Relaxed structures: MoReS4

In MoReS4, every S atom was replaced by Se or Te. Each began in the structure of MoReS4, and the atoms and the lattice relaxed within its symmetry.

MoReS4 (P-6m2), unstable to distortion according to a learned potential, relaxed in LDA (SIESTA):
{"group": "P-6m2", "cell": {"a": 3.122, "c": 11.776}, "sites": [["Mo", "1e", "2/3", "1/3", 0], ["Re", "1d", "1/3", "2/3", 0.5], ["S", "2h", "1/3", "2/3", 0.1334], ["S", "2i", "2/3", "1/3", 0.3674]]}

MoReSe4 (P-6m2), spin-polarized, unstable to distortion according to a learned potential, relaxed in LDA (SIESTA):
{"group": "P-6m2", "cell": {"a": 3.254, "c": 12.754}, "sites": [["Mo", "1e", "2/3", "1/3", 0], ["Re", "1d", "1/3", "2/3", 0.5], ["Se", "2h", "1/3", "2/3", 0.1325], ["Se", "2i", "2/3", "1/3", 0.3671]]}

MoReTe4 (P-6m2), spin-polarized, unstable to distortion according to a learned potential, relaxed in LDA (SIESTA):
{"group": "P-6m2", "cell": {"a": 3.538, "c": 13.489}, "sites": [["Mo", "1e", "2/3", "1/3", 0], ["Re", "1d", "1/3", "2/3", 0.5], ["Te", "2h", "1/3", "2/3", 0.1336], ["Te", "2i", "2/3", "1/3", 0.3704]]}

MoReSe4 (P-6m2), held on the lattice of MoReS4, relaxed in LDA (SIESTA):
{"group": "P-6m2", "cell": {"a": 3.122, "c": 11.777}, "sites": [["Mo", "1e", "2/3", "1/3", 0], ["Re", "1d", "1/3", "2/3", 0.5], ["Se", "2h", "1/3", "2/3", 0.1441], ["Se", "2i", "2/3", "1/3", 0.3536]]}
